Relaxed structures: MgFeO2

Biaxial strain was applied to MgFeO2 in the (001) plane. Positive strain is tensile. The atoms and the rest of the lattice relaxed, so that the only stress is the imposed one.

MgFeO2 (Pmmm), spin-polarized, relaxed in LDA (VASP):
{"group": "Pmmm", "cell": {"a": 2.887, "b": 3.012, "c": 4.181}, "sites": [["Fe", "1h", 0.5, 0.5, 0.5], ["Mg", "1a", 0, 0, 0], ["O", "1c", 0, 0, 0.5], ["O", "1f", 0.5, 0.5, 0]]}

MgFeO2 (Pmmm), -0.5% biaxial strain in the (001) plane, spin-polarized, relaxed in PBE (Quantum ESPRESSO) (doubtful):
{"group": "Cmmm", "cell": {"a": 6.16, "b": 8.609, "c": 2.957}, "sites": [["Fe", "2c", 0, 0.5, 0.5], ["Fe", "2d", 0, 0, 0.5], ["Mg", "4e", 0.25, 0.25, 0], ["O", "4g", 0.2494, 0, 0], ["O", "4j", 0, 0.2505, 0.5]]}

MgFeO2 (Pmmm), -0.5% biaxial strain in the (001) plane, spin-polarized, relaxed in LDA (VASP):
{"group": "Pmmm", "cell": {"a": 2.872, "b": 2.997, "c": 4.199}, "sites": [["Fe", "1h", 0.5, 0.5, 0.5], ["Mg", "1a", 0, 0, 0], ["O", "1c", 0, 0, 0.5], ["O", "1f", 0.5, 0.5, 0]]}

MgFeO2 (Pmmm), +0.5% biaxial strain in the (001) plane, spin-polarized, relaxed in PBE (Quantum ESPRESSO):
{"group": "Pmmm", "cell": {"a": 2.986, "b": 3.111, "c": 4.266}, "sites": [["Fe", "1h", 0.5, 0.5, 0.5], ["Mg", "1a", 0, 0, 0], ["O", "1c", 0, 0, 0.5], ["O", "1f", 0.5, 0.5, 0]]}

MgFeO2 (Pmmm), +0.5% biaxial strain in the (001) plane, spin-polarized, relaxed in LDA (VASP):
{"group": "Pmmm", "cell": {"a": 2.901, "b": 3.027, "c": 4.165}, "sites": [["Fe", "1h", 0.5, 0.5, 0.5], ["Mg", "1a", 0, 0, 0], ["O", "1c", 0, 0, 0.5], ["O", "1f", 0.5, 0.5, 0]]}

MgFeO2 (Pmmm), +1% biaxial strain in the (001) plane, spin-polarized, relaxed in PBE (Quantum ESPRESSO):
{"group": "Pmmm", "cell": {"a": 3.001, "b": 3.126, "c": 4.248}, "sites": [["Fe", "1h", 0.5, 0.5, 0.5], ["Mg", "1a", 0, 0, 0], ["O", "1c", 0, 0, 0.5], ["O", "1f", 0.5, 0.5, 0]]}

MgFeO2 (Pmmm), +1% biaxial strain in the (001) plane, spin-polarized, relaxed in LDA (VASP):
{"group": "Pmmm", "cell": {"a": 2.916, "b": 3.042, "c": 4.148}, "sites": [["Fe", "1h", 0.5, 0.5, 0.5], ["Mg", "1a", 0, 0, 0], ["O", "1c", 0, 0, 0.5], ["O", "1f", 0.5, 0.5, 0]]}

MgFeO2 (Pmmm), +1% biaxial strain in the (001) plane, other dimensions held, spin-polarized, relaxed in PBE (Quantum ESPRESSO):
{"group": "Pmmm", "cell": {"a": 3.001, "b": 3.126, "c": 4.285}, "sites": [["Fe", "1h", 0.5, 0.5, 0.5], ["Mg", "1a", 0, 0, 0], ["O", "1c", 0, 0, 0.5], ["O", "1f", 0.5, 0.5, 0]]}

MgFeO2 (Pmmm), +1% biaxial strain in the (001) plane, other dimensions held, spin-polarized, relaxed in LDA (VASP):
{"group": "Pmmm", "cell": {"a": 2.916, "b": 3.042, "c": 4.182}, "sites": [["Fe", "1h", 0.5, 0.5, 0.5], ["Mg", "1a", 0, 0, 0], ["O", "1c", 0, 0, 0.5], ["O", "1f", 0.5, 0.5, 0]]}
